Relaxed structures: SnSTe

In SnSTe, every Sn atom was replaced by Nb, Mo or Hf. Each began in the structure of SnSTe, and the atoms and the lattice relaxed within its symmetry.

SnSTe (R3m), unstable to distortion according to a learned potential, relaxed in r2SCAN (our DFT code):
{"group": "R3m", "cell": {"a": 3.624, "c": 22.124}, "sites": [["S", "3a", 0, 0, 0.2503], ["Sn", "3a", 0, 0, 0.9861], ["Te", "3a", 0, 0, 0.4323]]}

SnSTe (R3m), unstable to distortion according to a learned potential, relaxed in PBEsol (VASP):
{"group": "R3m", "cell": {"a": 3.542, "c": 21.0}, "sites": [["S", "3a", 0, 0, 0.7568], ["Sn", "3a", 0, 0, 0.015], ["Te", "3a", 0, 0, 0.5595]]}

SnSTe (R3m), unstable to distortion according to a learned potential, relaxed in PBE (our DFT code):
{"group": "R3m", "cell": {"a": 3.625, "c": 22.526}, "sites": [["S", "3a", 0, 0, 0.7503], ["Sn", "3a", 0, 0, 0.0147], ["Te", "3a", 0, 0, 0.5663]]}

NbSTe (R3m), relaxed in r2SCAN (our DFT code):
{"group": "R3m", "cell": {"a": 3.535, "c": 20.125}, "sites": [["Nb", "3a", 0, 0, 0.0083], ["S", "3a", 0, 0, 0.7445], ["Te", "3a", 0, 0, 0.5785]]}

NbSTe (R3m), relaxed in PBEsol (VASP):
{"group": "R3m", "cell": {"a": 3.465, "c": 19.103}, "sites": [["Nb", "3a", 0, 0, 0.9912], ["S", "3a", 0, 0, 0.2505], ["Te", "3a", 0, 0, 0.427]]}

MoSTe (R3m), relaxed in r2SCAN (our DFT code):
{"group": "R3m", "cell": {"a": 3.37, "c": 20.358}, "sites": [["Mo", "3a", 0, 0, 0.0064], ["S", "3a", 0, 0, 0.7448], ["Te", "3a", 0, 0, 0.5801]]}

MoSTe (R3m), relaxed in PBEsol (VASP):
{"group": "R3m", "cell": {"a": 3.319, "c": 19.426}, "sites": [["Mo", "3a", 0, 0, 0.007], ["S", "3a", 0, 0, 0.749], ["Te", "3a", 0, 0, 0.5754]]}

HfSTe (R3m), relaxed in r2SCAN (our DFT code):
{"group": "R3m", "cell": {"a": 3.723, "c": 20.665}, "sites": [["Hf", "3a", 0, 0, 0.0087], ["S", "3a", 0, 0, 0.7424], ["Te", "3a", 0, 0, 0.5801]]}

HfSTe (R3m), relaxed in PBEsol (VASP):
{"group": "R3m", "cell": {"a": 3.644, "c": 19.756}, "sites": [["Hf", "3a", 0, 0, 0.9904], ["S", "3a", 0, 0, 0.2535], ["Te", "3a", 0, 0, 0.4248]]}

HfSTe (R3m), relaxed in PBE (our DFT code):
{"group": "R3m", "cell": {"a": 3.719, "c": 22.073}, "sites": [["Hf", "3a", 0, 0, 0.0085], ["S", "3a", 0, 0, 0.7382], ["Te", "3a", 0, 0, 0.5847]]}
